Crystal record: Mg2AuAgZnCd (P-6m2)

Mg2AuAgZnCd was built from Li2AuAgZn2 (P-6m2; itself made from LiAuSn by substitution) by replacing Li by Mg, then making a 1 + 1 superlattice of Zn and Cd (0001) planes.

How was it computed?
Structure relaxed by PBE in the program VASP. Relaxed separately: the machine-learned potential MACE-MPA-0.

Computing times, on virtual CPUs of a shared server
Method | k-points | One run
PBE (VASP) | 10×10×7 | not given
MS2 (GPAW) | 10×10×7 | 1.8 min on 8 CPUs
MACE-MPA-0 | n/a | under 1 s on 1 CPU
One run is the wall time to compute the 6-atom cell from scratch, at fixed geometry with those k-points, plus any analysis of its bands, orbitals and charges, which differs between methods.

The density of states is a broadened average over interpolated bands, and can be 20% or more from the value at the Fermi level itself. The k-mesh alone can make changes of about 3% in the density of states, so its trend here is hardly resolved.

Where are the atoms?
The crystal is hexagonal (P-6m2). Its primitive cell in extended XYZ format, in Å:
6
Lattice="4.666 0 0 -2.333 4.0408 0 0 0 6.0061" pbc="T T T"
Mg 2.333 1.347 4.461
Mg 2.333 1.347 1.545
Cd 0 2.694 0
Zn 0 0 3.003
Ag 0 0 0
Au 0 2.694 3.003

What does the calculation predict?
Property | Method and value
Formation energy (eV/atom) | PBE gives −0.235, MACE-MPA-0 gives −0.226
Volume per atom (Å³) | PBE gives 18.87, MACE-MPA-0 gives 18.89
Bulk modulus (GPa) | MACE-MPA-0 gives 65
Density of states within 0.4 eV of E_F (states/eV per atom) | PBE gives 0.27

It has no band gap in PBE.

What is known of its stability?
At 0 K, MACE-MPA-0 finds no imaginary vibration in a supercell of 48 atoms.